Relaxed structures: LaVO4

The amount of P in LaVO4 was varied, by putting it in place of one V atom in cells of 48 and 24 atoms. In each cell the atoms and the lattice relaxed.

P substituting for V in LaVO4 (P21/c), 12.5% P, relaxed in HSE06:
48
Lattice="-4.8832 0.0005 6.8103 6.679 7.2562 -0.003 -6.6921 7.2683 -0.0054" pbc="T T T"
O 2.213 4.378 0.138
O 2.079 11.66 0.201
O 0.213 6.132 0.766
O 2.064 8.812 0.81
O -4.622 8.854 0.797
O 0.247 13.258 0.829
V 1.117 4.819 1.341
P 1.1 12.064 1.322
La -2.324 4.748 1.501
La -2.26 12.03 1.497
O -0.046 3.615 1.696
O -2.405 7.247 1.676
O 4.301 7.233 1.695
O 0.086 10.953 1.664
La -6.826 8.37 1.899
La -0.148 8.402 1.887
V -3.544 8.461 2.038
V 3.134 8.431 2.06
O -4.656 5.166 2.501
O -2.632 2.487 2.625
O 2.183 5.211 2.594
O -2.606 9.759 2.607
O -4.63 8.017 3.246
O 2.053 8.007 3.276
O -0.257 6.523 3.541
O -6.935 6.551 3.583
O -2.317 4.818 4.152
O -7.087 9.322 4.206
O -0.386 9.315 4.2
O -2.266 12.052 4.196
V -1.341 6.089 4.747
V -8.02 6.097 4.781
La -4.73 6.114 4.857
La 1.97 6.112 4.922
O -4.848 3.627 5.106
O -2.48 7.296 5.12
O -4.857 10.906 5.057
O -9.179 7.295 5.154
La -2.605 2.517 5.307
La -2.633 9.788 5.331
V -6.003 9.705 5.445
V -6.019 2.437 5.468
O -6.948 5.678 6.016
O -0.269 5.667 5.989
O -5.065 8.409 6.009
O -5.13 1.117 6.071
O -7.13 2.907 6.646
O -7.064 10.141 6.675

P substituting for V in LaVO4 (P21/c), 12.5% P, relaxed in PBEsol:
48
Lattice="-4.8489 0.0014 6.7544 6.6307 7.2159 -0.003 -6.6499 7.2337 -0.0079" pbc="T T T"
O 2.213 4.377 0.106
O 2.074 11.625 0.162
O 0.188 6.12 0.751
O -4.631 8.84 0.783
O 2.011 8.791 0.795
O 0.224 13.212 0.819
V 1.116 4.807 1.328
P 1.097 12.014 1.306
La -2.283 4.735 1.498
La -2.229 11.978 1.493
O -2.392 7.208 1.644
O -0.049 3.592 1.696
O 4.27 7.191 1.665
O 0.082 10.891 1.657
La -6.804 8.341 1.874
La -0.173 8.368 1.859
V -3.532 8.435 2.019
V 3.101 8.4 2.042
O -4.596 5.156 2.487
O -2.593 2.494 2.609
O 2.201 5.209 2.58
O -2.571 9.729 2.594
O -4.617 7.998 3.247
O 2.023 7.986 3.28
O -6.872 6.507 3.53
O -0.243 6.47 3.482
O -2.324 4.775 4.109
O -2.273 11.973 4.148
O -0.423 9.241 4.156
O -7.079 9.255 4.161
V -1.325 6.041 4.709
V -7.958 6.053 4.744
La -4.679 6.076 4.826
La 1.978 6.07 4.892
O -4.816 3.614 5.049
O -4.828 10.853 4.997
O -9.118 7.263 5.131
O -2.466 7.261 5.095
La -2.612 2.494 5.252
La -2.636 9.728 5.272
V -5.987 2.41 5.423
V -5.977 9.642 5.399
O -0.231 5.612 5.948
O -5.075 1.09 6.028
O -6.864 5.616 5.971
O -5.02 8.344 5.966
O -7.099 2.872 6.618
O -7.038 10.07 6.647

P substituting for V in LaVO4 (P21/c), 12.5% P, relaxed in r2SCAN:
48
Lattice="-4.9017 0.0009 6.8073 6.6896 7.2588 -0.0131 -6.7073 7.2753 0.0024" pbc="T T T"
O 2.218 4.402 0.11
O 2.074 11.693 0.171
O 0.201 6.15 0.761
O 2.038 8.836 0.802
O -4.662 8.886 0.799
O 0.241 13.279 0.829
V 1.126 4.834 1.336
P 1.107 12.084 1.312
La -2.31 4.763 1.511
La -2.247 12.048 1.508
O -0.041 3.62 1.703
O 4.294 7.238 1.672
O -2.426 7.256 1.661
O 0.098 10.967 1.663
La -6.865 8.389 1.897
La -0.175 8.42 1.871
V -3.567 8.481 2.038
V 3.125 8.447 2.051
O -4.653 5.183 2.499
O -2.63 2.501 2.625
O 2.206 5.233 2.591
O -2.61 9.779 2.613
O -4.649 8.043 3.269
O 2.053 8.033 3.294
O -0.265 6.508 3.512
O -6.955 6.54 3.567
O -2.339 4.809 4.145
O -7.136 9.314 4.205
O -0.42 9.303 4.187
O -2.288 12.048 4.189
V -1.342 6.079 4.743
V -8.033 6.09 4.788
La -4.727 6.109 4.863
La 1.988 6.103 4.925
O -4.888 10.909 5.042
O -4.877 3.628 5.094
O -2.482 7.297 5.13
O -9.192 7.299 5.178
La -2.641 2.507 5.292
La -2.666 9.784 5.314
V -6.036 9.699 5.445
V -6.049 2.426 5.467
O -0.253 5.648 5.984
O -6.943 5.658 6.019
O -5.08 8.399 6.007
O -5.14 1.103 6.071
O -7.158 2.888 6.666
O -7.089 10.126 6.701

P substituting for V in LaVO4 (P21/c), 12.5% P, relaxed in r2SCAN+D3(BJ)-ATM:
48
Lattice="-4.8942 0.0014 6.7877 6.6738 7.2387 -0.0165 -6.6932 7.2567 0.0056" pbc="T T T"
O 2.214 4.398 0.102
O 2.068 11.669 0.161
O 0.199 6.138 0.758
O 2.023 8.817 0.796
O -4.663 8.869 0.797
O 0.238 13.249 0.828
V 1.126 4.825 1.332
P 1.107 12.056 1.307
La -2.297 4.754 1.51
La -2.236 12.019 1.509
O -0.038 3.612 1.703
O -2.428 7.238 1.651
O 4.278 7.219 1.658
O 0.101 10.938 1.662
La -6.86 8.371 1.891
La -0.185 8.402 1.86
V 3.111 8.427 2.041
V -3.566 8.463 2.032
O -4.635 5.173 2.494
O -2.622 2.498 2.616
O 2.209 5.225 2.583
O -2.607 9.756 2.608
O -4.643 8.028 3.266
O 2.045 8.02 3.29
O -0.266 6.483 3.495
O -6.942 6.518 3.553
O -2.339 4.793 4.132
O -7.133 9.285 4.194
O -0.432 9.274 4.171
O -2.287 12.013 4.176
V -1.337 6.058 4.73
V -8.014 6.071 4.779
La -4.712 6.09 4.853
La 1.988 6.084 4.912
O -4.886 10.88 5.021
O -4.873 3.619 5.074
O -2.475 7.276 5.122
O -9.17 7.279 5.174
La -2.647 2.498 5.272
La -2.671 9.755 5.293
V -6.031 9.67 5.429
V -6.043 2.417 5.451
O -6.921 5.636 6.004
O -0.246 5.627 5.966
O -5.072 8.373 5.989
O -5.131 1.097 6.053
O -7.146 2.873 6.654
O -7.078 10.091 6.691

P substituting for V in LaVO4 (P21/c), 25% P, relaxed in HSE06:
24
Lattice="-6.661 0.0161 0.0035 -1.7909 0.015 -6.7934 0.0174 -7.2424 0.0113" pbc="T T T"
O -6.348 -2.825 -6.585
O -6.363 -5.662 -5.975
O -8.177 -1.221 -5.964
P -7.333 -2.419 -5.468
La -4.06 -2.475 -5.285
O -1.688 -3.548 -5.136
O -4.156 -0.006 -5.104
La -1.887 -6.119 -4.894
V -5.286 -6.038 -4.731
O -6.412 -2.064 -4.29
O -4.356 -4.733 -4.18
O -6.368 -6.463 -3.514
O -2.043 -0.699 -3.222
O -2.172 -5.183 -2.591
O -4.101 -2.415 -2.627
V -3.129 -1.145 -2.026
La -6.494 -1.146 -1.922
O -6.616 -3.612 -1.721
O -4.251 -7.185 -1.635
La -4.396 -4.699 -1.461
V -1.113 -4.817 -1.336
O -2.058 -1.588 -0.796
O -0.209 -6.129 -0.741
O -2.2 -4.345 -0.139

P substituting for V in LaVO4 (P21/c), 25% P, relaxed in PBEsol:
24
Lattice="-6.616 0.0236 0.0038 -1.7784 0.0195 -6.7425 0.0255 -7.2035 0.0139" pbc="T T T"
O -6.287 -2.774 -6.569
O -6.348 -5.595 -5.935
O -8.14 -1.185 -5.919
P -7.271 -2.384 -5.43
La -4.001 -2.445 -5.235
O -1.67 -3.534 -5.087
O -4.128 -0.003 -5.085
La -1.889 -6.069 -4.861
V -5.251 -5.983 -4.695
O -6.336 -2.027 -4.249
O -4.294 -4.682 -4.141
O -6.329 -6.395 -3.454
O -2.014 -0.705 -3.221
O -2.189 -5.177 -2.576
O -4.09 -2.414 -2.616
V -3.098 -1.149 -2.006
La -6.429 -1.137 -1.899
O -6.568 -3.581 -1.721
O -4.216 -7.14 -1.597
La -4.382 -4.678 -1.462
V -1.109 -4.805 -1.322
O -2.004 -1.607 -0.783
O -0.184 -6.118 -0.726
O -2.199 -4.34 -0.109

P substituting for V in LaVO4 (P21/c), 25% P, relaxed in r2SCAN:
24
Lattice="-6.6734 0.0213 0.0143 -1.7832 0.0181 -6.7815 0.0231 -7.2454 0.0131" pbc="T T T"
O -6.351 -2.794 -6.589
O -6.386 -5.637 -5.958
O -8.184 -1.203 -5.94
P -7.326 -2.401 -5.453
La -4.033 -2.462 -5.26
O -1.664 -3.542 -5.124
O -4.167 0.001 -5.105
La -1.898 -6.105 -4.892
V -5.293 -6.023 -4.715
O -6.398 -2.046 -4.276
O -4.343 -4.718 -4.161
O -6.368 -6.439 -3.473
O -2.041 -0.713 -3.233
O -2.194 -5.199 -2.587
O -4.112 -2.423 -2.619
V -3.121 -1.155 -2.014
La -6.482 -1.15 -1.899
O -6.635 -3.611 -1.718
O -4.239 -7.187 -1.604
La -4.417 -4.707 -1.462
V -1.119 -4.831 -1.33
O -2.031 -1.611 -0.787
O -0.197 -6.148 -0.737
O -2.203 -4.369 -0.11

P substituting for V in LaVO4 (P21/c), 25% P, relaxed in r2SCAN+D3(BJ)-ATM:
24
Lattice="-6.6581 0.0226 0.0182 -1.7751 0.0191 -6.7604 0.0245 -7.2258 0.0137" pbc="T T T"
O -6.331 -2.777 -6.572
O -6.377 -5.614 -5.937
O -8.16 -1.189 -5.916
P -7.301 -2.386 -5.432
La -4.011 -2.453 -5.238
O -1.653 -3.528 -5.104
O -4.16 0.002 -5.093
La -1.898 -6.084 -4.878
V -5.282 -6.002 -4.699
O -6.372 -2.034 -4.258
O -4.326 -4.702 -4.147
O -6.351 -6.411 -3.451
O -2.035 -0.717 -3.228
O -2.197 -5.188 -2.581
O -4.103 -2.42 -2.607
V -3.108 -1.155 -2.003
La -6.457 -1.148 -1.887
O -6.623 -3.6 -1.715
O -4.221 -7.168 -1.589
La -4.413 -4.697 -1.458
V -1.12 -4.822 -1.327
O -2.015 -1.614 -0.782
O -0.193 -6.135 -0.737
O -2.198 -4.367 -0.102
